Relaxed structures: TiCo2Se3

One point defect at a time was put into TiCo2Se3: Ti vacancy; Se vacancy (next to 2 Co and 2 Ti); Li interstitial. The perfect cell has 24 atoms. Its lattice was held, and the atoms relaxed.

TiCo2Se3 (P21/m), spin-polarized, relaxed in rVV10:
{"group": "P2_1/m", "cell": {"a": 6.864, "b": 3.654, "c": 9.497, "beta": 102.65}, "sites": [["Co", "2e", 0.0496, 0.25, 0.426], ["Co", "2e", 0.4101, 0.75, 0.9142], ["Se", "2e", 0.0495, 0.75, 0.8347], ["Se", "2e", 0.2666, 0.75, 0.4987], ["Se", "2e", 0.4234, 0.75, 0.1679], ["Ti", "2e", 0.2079, 0.25, 0.7062]]}

A neutral Ti vacancy in TiCo2Se3 (P21/m), 24-atom cell, spin-polarized, relaxed in r2SCAN+rVV10:
23
Lattice="0 -7.0429 0 7.0773 -3.5215 0.0899 -2.3373 3.5215 9.3941" pbc="T T T"
Co 4.078 -7.923 0.843
Co 4.05 -4.402 0.822
Se 2.609 -6.165 1.58
Se 2.609 -2.639 1.58
Se 6.254 -4.402 1.733
Se 6.271 -7.923 1.751
Ti 4.738 -6.177 2.789
Ti 4.738 -2.626 2.789
Co -0.688 -0.88 4.037
Co -0.667 -4.402 4.076
Se 3.924 -0.88 4.607
Se 4.01 -4.402 4.665
Se 0.705 -2.593 4.799
Se 0.705 0.832 4.799
Co 5.403 -6.265 5.564
Co 5.403 -2.539 5.564
Ti -0.1 -0.88 6.645
Se -1.465 -2.611 7.809
Se -1.465 0.85 7.809
Se 2.266 -4.402 7.941
Se 2.111 -0.88 7.855
Co 0.784 -2.73 8.55
Co 0.784 0.969 8.55

A neutral Ti vacancy in TiCo2Se3 (P21/m), 24-atom cell, spin-polarized, relaxed in rVV10:
23
Lattice="0 -7.3083 0 6.8634 -3.6541 0.114 -2.2326 3.6541 9.2307" pbc="T T T"
Co 3.846 -8.222 0.847
Co 3.814 -4.568 0.904
Se 6.157 -8.222 1.566
Se 2.529 -6.399 1.637
Se 6.125 -4.568 1.606
Se 2.529 -2.736 1.637
Ti 4.8 -6.422 2.78
Ti 4.8 -2.714 2.78
Co -0.565 -4.568 3.904
Co -0.586 -0.914 3.892
Se 0.74 -6.449 4.61
Se 0.74 -2.686 4.61
Se 3.929 -0.914 4.684
Se 4.028 -4.568 4.775
Co 5.351 -6.454 5.436
Co 5.351 -2.682 5.436
Ti -0.159 -0.914 6.53
Se -1.464 -2.743 7.665
Se -1.464 0.916 7.665
Se 1.766 -4.568 7.77
Se 2.055 -0.914 7.791
Co 0.697 -2.719 8.535
Co 0.697 0.891 8.535

A neutral Se vacancy (next to 2 Co and 2 Ti) in TiCo2Se3 (P21/m), 24-atom cell, spin-polarized, relaxed in r2SCAN+rVV10:
23
Lattice="0 -7.0429 0 7.0773 -3.5215 0.0899 -2.3373 3.5215 9.3941" pbc="T T T"
Co 3.98 -7.923 0.834
Co 3.95 -4.402 0.936
Se 2.532 -6.19 1.58
Se 2.532 -2.614 1.58
Se 6.197 -7.923 1.752
Ti 4.63 -6.251 2.905
Ti 4.63 -2.553 2.905
Co -0.812 -0.88 3.915
Co -0.662 -4.402 4.067
Se 3.923 -4.402 4.597
Se 0.759 -6.214 4.759
Se 0.759 -2.59 4.759
Se 3.989 -0.88 4.773
Co 5.473 -6.09 5.425
Co 5.473 -2.714 5.425
Ti -0.002 -4.402 6.62
Ti 0.112 -0.88 6.733
Se -1.454 -2.618 7.736
Se -1.454 0.857 7.736
Se 2.169 -4.402 7.849
Se 2.278 -0.88 8.041
Co 0.768 -2.638 8.622
Co 0.768 0.877 8.622

A neutral Se vacancy (next to 2 Co and 2 Ti) in TiCo2Se3 (P21/m), 24-atom cell, spin-polarized, relaxed in rVV10:
23
Lattice="0 -7.3083 0 6.8634 -3.6541 0.114 -2.2326 3.6541 9.2307" pbc="T T T"
Co 3.958 -8.222 0.809
Co 3.717 -4.568 0.864
Se 2.598 -6.432 1.602
Se 2.598 -2.703 1.602
Se 6.211 -8.222 1.666
Ti 4.825 -6.426 2.88
Ti 4.825 -2.71 2.88
Co -0.768 -0.914 3.89
Co -0.612 -4.568 3.999
Se 0.668 -2.653 4.51
Se 0.668 0.826 4.51
Se 3.857 -4.568 4.712
Se 3.879 -0.914 4.686
Co 5.219 -6.385 5.439
Co 5.219 -2.751 5.439
Ti -0.11 -0.914 6.549
Ti -0.186 -4.568 6.554
Se 2.124 -4.568 7.664
Se -1.504 -2.727 7.731
Se -1.504 0.9 7.731
Se 2.133 -0.914 7.86
Co 0.802 -2.777 8.463
Co 0.802 0.95 8.463

A neutral Li interstitial in TiCo2Se3 (P21/m), 24-atom cell, spin-polarized, relaxed in r2SCAN+rVV10:
25
Lattice="0 -7.0429 0 7.0773 -3.5215 0.0899 -2.3373 3.5215 9.3941" pbc="T T T"
Li 1.133 -0.88 0.229
Co 4.009 -7.923 0.838
Co 3.991 -4.402 0.837
Se 2.541 -6.148 1.608
Se 2.541 -2.655 1.608
Se 6.226 -7.923 1.733
Se 6.181 -4.402 1.759
Ti 4.693 -6.193 2.813
Ti 4.693 -2.611 2.813
Co -0.656 -4.402 4.033
Co -0.751 -0.88 4.063
Se 3.957 -4.402 4.637
Se 4.025 -0.88 4.689
Se 0.794 -6.173 4.792
Se 0.794 -2.63 4.792
Co 5.527 -6.134 5.455
Co 5.527 -2.669 5.455
Ti 0.006 -4.402 6.582
Ti 0.037 -0.88 6.681
Se 2.195 -4.402 7.847
Se -1.47 -2.617 7.764
Se -1.47 0.857 7.764
Se 2.209 -0.88 7.881
Co 0.807 -2.653 8.636
Co 0.807 0.892 8.636

A neutral Li interstitial in TiCo2Se3 (P21/m), 24-atom cell, spin-polarized, relaxed in rVV10:
25
Lattice="0 -7.3083 0 6.8634 -3.6541 0.114 -2.2326 3.6541 9.2307" pbc="T T T"
Li 1.2 -0.914 0.186
Co 3.869 -8.222 0.838
Co 3.824 -4.568 0.829
Se 6.15 -8.222 1.633
Se 2.525 -6.386 1.623
Se 2.525 -2.749 1.623
Se 6.062 -4.568 1.679
Ti 4.751 -6.433 2.839
Ti 4.751 -2.702 2.839
Co -0.603 -4.568 3.933
Co -0.616 -0.914 3.951
Se 0.738 -6.399 4.625
Se 0.738 -2.737 4.625
Se 3.908 -4.568 4.711
Se 3.904 -0.914 4.726
Co 5.255 -6.399 5.405
Co 5.255 -2.736 5.405
Ti -0.096 -4.568 6.496
Ti -0.084 -0.914 6.519
Se 2.148 -4.568 7.722
Se -1.498 -2.709 7.687
Se 2.143 -0.914 7.73
Se -1.498 0.882 7.687
Co 0.819 -2.746 8.481
Co 0.819 0.919 8.481
